Crystal record: EuAu4As4P2 (C2/c)

The starting structure is that of SrPt4As6 (C2/c), with Sr replaced by Eu, Pt replaced by Au, and the As on one of its sites replaced by P.

Method
VASP relaxed the atoms and the lattice in PBE+U, with PBE PAW potentials (P, As, Eu, Au), a 520 eV cutoff, Gaussian smearing of 0.1 eV, U = 6 eV on Eu f and 4×4×2 k-points along the computed cell's own vectors. The spins are collinear and spin–orbit coupling is left out, so no moment has an orbital part. An atom's moment is the part within a sphere round it, so the atoms' moments needn't add up to the cell's. In a test, a search of spin orders like the one below ended with antiparallel spins for three in four known antiferromagnets, and with parallel ones for seven in eight ferromagnets.

Computing times, on virtual CPUs of a shared Intel Xeon server
Method | k-points | Work | Runs | Total CPU time
PBE+U (VASP) | 4×4×2 | 1 cell of 22 atoms, relaxed | 5 | 15 h
A total includes any relaxation, mostly from another method's geometry, and further runs for band edges, spin states, other properties or references, whose cells and meshes can differ.

The PBE+U formation energy is against the pure elements, each relaxed by the same method, and has no fitted corrections. In a test on known compounds, such values lay typically 0.05 eV per atom from measured enthalpies, and over 0.18 in one case of ten. It doesn't show whether the crystal is stable against other compounds.

Structure
The crystal is monoclinic, C2/c (No. 15), with a = 8.905 Å, b = 8.651 Å, c = 12.520 Å, β = 91.6°. These and the sites are of the conventional cell, and the computed one has 22 atoms.

Element | Site | Position | Spin moment in PBE+U (μB)
P | 8f | 0.1007, 0.0025, 0.2005 | 0.00
As | 8f | 0.2482, 0.1333, 0.4439 | 0.00
As | 8f | 0.3679, 0.2473, 0.0549 | 0.00
Eu | 4e | 0, 0.4441, 1/4 | 6.76
Au | 8f | 0.2780, 0.2379, 0.2513 | 0.00
Au | 4b | 0, 1/2, 0 | 0.00
Au | 4a | 0, 0, 0 | 0.00

Results
Net spin moment of the 22-atom cell: PBE+U gives 14.22 μB
Formation energy: PBE+U gives −0.194 eV/atom
Volume: PBE+U gives 21.91 Å³ per atom

In PBE+U the state given has parallel spins, and no gap or one of under 0.1 eV. Its spins started with sizes of 7 μB on Eu. The crystal was first relaxed from a start with parallel spins, and one other pattern of signs was then tried at that geometry. The first state is the one given. The other had antiparallel spins that cancel, and lay 2 meV per atom of Eu above it. So small a difference leaves the true order open. The relaxation kept the symmetry of the atoms and their starting spins. Any distortions of under 0.02 Å were then averaged out.